Crystal record: MgHf3ZrN5 (Cm)

This crystal was modelled from MgHf4N5 (I4/m) by replacing 25% of the Hf by Zr in an ordered pattern.

Method
The geometry is from r2SCAN (VASP, 520 eV cutoff) under symmetry constraints. Values from the machine-learned potential MACE-MPA-0 follow a separate relaxation.

Computing times, on virtual CPUs of a shared Intel Xeon server
Method | k-points | One run
r2SCAN (VASP) | 8×8×8 | not given
r2SCAN (GPAW) | 8×8×8 | 16 min on 8 CPUs
MACE-MPA-0 | n/a | under 1 s on 1 CPU
One run is the wall time to compute the 10-atom cell from scratch, at fixed geometry with those k-points, plus any analysis of its bands, orbitals and charges, which differs between methods.

The density of states is a broadened average over interpolated bands, and can be 20% or more from the value at the Fermi level itself.

Structure
The crystal is monoclinic (Cm). Its primitive cell in extended XYZ format, in Å:
10
Lattice="-2.2436 -3.5558 -3.5596 -2.2436 3.5558 3.5596 2.2436 3.5599 -3.5637" pbc="T T T"
N -2.244 0.013 -0.03
N 0 5.023 -0.679
N -2.244 -1.441 -2.84
N 0 0.66 -2.147
N -2.244 2.87 -1.434
Mg -2.244 3.555 3.557
Zr 0 2.82 -1.429
Hf -2.244 0.75 -2.124
Hf 0 1.432 -4.303
Hf -2.244 2.114 0.735

Properties
Method | Formation energy (eV/atom) | Volume per atom (Å³) | Bulk modulus (GPa) | Density of states within 0.4 eV of E_F (states/eV per atom)
r2SCAN | −1.918 | 11.37 | n/a | 0.20
MACE-MPA-0 | −1.690 | 11.50 | 232 | n/a

It has no band gap in r2SCAN, and the states at the Fermi level are mainly Hf d and Zr d.

Stability
At 0 K, MACE-MPA-0 finds no imaginary vibration in a supercell of 80 atoms.